Sn4S2TeSe (Pm)

This crystal was modelled from Ge2STe (Pmc21; itself made from GeTe by substitution) by making a 1 + 1 superlattice of Te and Se (001) planes, then replacing Ge by Sn.

Method
Structure relaxed by rVV10 in our DFT code. Also run on that structure: the hybrid HSEsol (our DFT code) and LDA (VASP). Relaxed separately: r2SCAN+rVV10 (our DFT code).

Computing times, on virtual CPUs of a shared Intel Xeon (Granite Rapids) server
Method | k-points | One run
rVV10 (our DFT code) | 10×8×4 | 3.9 min on 2 CPUs
LDA (VASP) | 10×8×4 | not given
r2SCAN+rVV10 (our DFT code) | 10×8×4 | 2.4 min on 2 CPUs
HSEsol (our DFT code) | 6×5×2 | 7.7 min on 2 CPUs
One run is the wall time to compute the 8-atom cell from scratch, at fixed geometry with those k-points, plus any analysis of its bands, orbitals and charges, which differs between methods.

The HSEsol k-mesh misses a band edge, which was reached by a step of 0.14 eV along the rVV10 bands. Spin-orbit coupling is left out of the properties listed below, though the crystal holds Te. The formation energy's elemental references include the S8 molecule. In rVV10, the conduction edge lies off the points of symmetry and was only roughly located, which at times puts the electron mass 10% or more off. The geometry comes from the rVV10 functional, which tends to make lattice constants too large, by up to about 3%.

Structure
The crystal is monoclinic (Pm). Its primitive cell in POSCAR format:
Sn4S2TeSe
1.0
4.2126 0 0
0 4.697 -0.0148
0 -0.0346 11.7621
S Sn Se Te
2 4 1 1
Direct
0 0.7737 0.8553
0 0.2388 0.3438
0 0.8175 0.63
0 0.1424 0.1217
0.5 0.6017 0.3763
0.5 0.4174 0.8934
0.5 0.742 0.1404
0.5 0.2665 0.6392

Properties
Property | Method and value
Band gap (eV) | rVV10 gives 0.52, HSEsol gives 0.83, r2SCAN+rVV10 gives 0.50, LDA gives 0.50
Formation energy (eV/atom) | rVV10 gives −0.472
Volume per atom (Å³) | rVV10 gives 29.09, r2SCAN+rVV10 gives 27.46
Harmonic-mean electron mass (m_e) | rVV10 gives 0.334, r2SCAN+rVV10 gives 0.273, LDA gives 0.341
Harmonic-mean hole mass (m_e) | rVV10 gives 0.70, r2SCAN+rVV10 gives 0.38, LDA gives 0.91

In rVV10 the gap is indirect.